Crystal record: RhCuAl4 (I422)

The starting structure is that of Al2Cu (I4/mcm), with 1/2 of the Cu replaced by Rh in one ordered arrangement.

PBEsol: plane-wave DFT (Quantum ESPRESSO), gave the structure
PET-MAD-S 1.6: machine-learned potential, relaxed for itself

Computing times, on virtual CPUs of a shared server
Method | k-points | One run
PBEsol (Quantum ESPRESSO) | 9×9×9 | 69 s on 4 CPUs
PET-MAD-S 1.6 | n/a | under 1 s on 1 CPU
One run is the wall time to compute the 6-atom cell from scratch, at fixed geometry with those k-points, plus any analysis of its bands, orbitals and charges, which differs between methods.

The density of states is a broadened average over interpolated bands, and can be 20% or more from the value at the Fermi level itself.

The crystal is tetragonal (I422). Its primitive cell in POSCAR format:
RhCuAl4
1.0
-2.9877 2.9877 2.4961
2.9877 -2.9877 2.4961
2.9877 2.9877 -2.4961
Al Cu Rh
4 1 1
Direct
0.5857 0.4143 0.5
0.4143 0.9143 0.8285
0.0857 0.5857 0.1715
0.9143 0.0857 0.5
0 0 0
0.5 0.5 0

At 0 K, PET-MAD-S 1.6 finds a vibration that is very soft or unstable.

Formation energy (eV/atom): PBEsol gives −0.442, PET-MAD-S 1.6 gives −0.435
Volume per atom (Å³): PBEsol gives 14.85, PET-MAD-S 1.6 gives 15.06
Bulk modulus (GPa): PET-MAD-S 1.6 gives 112
Density of states at E_F (states/eV per atom): PBEsol gives 0.38

It has no band gap in PBEsol.